Relaxed structures: Ba3BPO3

In Ba3BPO3, every Ba atom was replaced by Ca, Sr or Pb. Each began in the structure of Ba3BPO3, and the atoms and the lattice relaxed within its symmetry.

Ba3BPO3 (P63/mmc), relaxed in r2SCAN+rVV10 (our DFT code):
{"group": "P6_3/mmc", "cell": {"a": 5.495, "c": 13.486}, "sites": [["B", "2d", "1/3", "2/3", 0.75], ["Ba", "2b", 0, 0, 0.25], ["Ba", "4f", "1/3", "2/3", 0.0981], ["O", "6h", 0.0419, 0.521, 0.75], ["P", "2a", 0, 0, 0]]}

Ca3BPO3 (P63/mmc), relaxed in PBE (CP2K):
{"group": "P6_3/mmc", "cell": {"a": 5.106, "c": 11.959}, "sites": [["B", "2d", "1/3", "2/3", 0.75], ["Ca", "2b", 0, 0, 0.25], ["Ca", "4f", "1/3", "2/3", 0.1013], ["O", "6h", 0.0209, 0.5105, 0.75], ["P", "2a", 0, 0, 0]]}

Sr3BPO3 (P63/mmc), relaxed in PBEsol (our DFT code):
{"group": "P6_3/mmc", "cell": {"a": 5.232, "c": 12.576}, "sites": [["B", "2d", "1/3", "2/3", 0.75], ["O", "6h", 0.0285, 0.5142, 0.75], ["P", "2a", 0, 0, 0], ["Sr", "2b", 0, 0, 0.25], ["Sr", "4f", "1/3", "2/3", 0.1002]]}

Sr3BPO3 (P63/mmc), relaxed in PBE (CP2K):
{"group": "P6_3/mmc", "cell": {"a": 5.322, "c": 12.873}, "sites": [["B", "2d", "1/3", "2/3", 0.75], ["O", "6h", 0.031, 0.5155, 0.75], ["P", "2a", 0, 0, 0], ["Sr", "2b", 0, 0, 0.25], ["Sr", "4f", "1/3", "2/3", 0.0997]]}

Pb3BPO3 (P63/mmc), unstable to distortion according to a learned potential, relaxed in r2SCAN+rVV10 (our DFT code):
{"group": "P6_3/mmc", "cell": {"a": 5.266, "c": 11.966}, "sites": [["B", "2d", "1/3", "2/3", 0.75], ["O", "6h", 0.0304, 0.5152, 0.75], ["P", "2a", 0, 0, 0], ["Pb", "2b", 0, 0, 0.25], ["Pb", "4f", "1/3", "2/3", 0.0868]]}

Pb3BPO3 (P63/mmc), unstable to distortion according to a learned potential, relaxed in PBE (CP2K):
{"group": "P6_3/mmc", "cell": {"a": 5.353, "c": 12.38}, "sites": [["B", "2d", "1/3", "2/3", 0.75], ["O", "6h", 0.0322, 0.5161, 0.75], ["P", "2a", 0, 0, 0], ["Pb", "2b", 0, 0, 0.25], ["Pb", "4f", "1/3", "2/3", 0.0882]]}

Sr3BPO3 (P63/mmc), held on the lattice of Ba3BPO3, relaxed in PBEsol (our DFT code):
{"group": "P6_3/mmc", "cell": {"a": 5.467, "c": 13.371}, "sites": [["B", "2d", "1/3", "2/3", 0.75], ["O", "6h", 0.0378, 0.5189, 0.75], ["P", "2a", 0, 0, 0], ["Sr", "2b", 0, 0, 0.25], ["Sr", "4f", "1/3", "2/3", 0.108]]}

Sr3BPO3 (P63/mmc), held on the lattice of Ba3BPO3, relaxed in PBE (CP2K):
{"group": "P6_3/mmc", "cell": {"a": 5.592, "c": 13.829}, "sites": [["B", "2d", "1/3", "2/3", 0.75], ["O", "6h", 0.0414, 0.5207, 0.75], ["P", "2a", 0, 0, 0], ["Sr", "2b", 0, 0, 0.25], ["Sr", "4f", "1/3", "2/3", 0.1077]]}
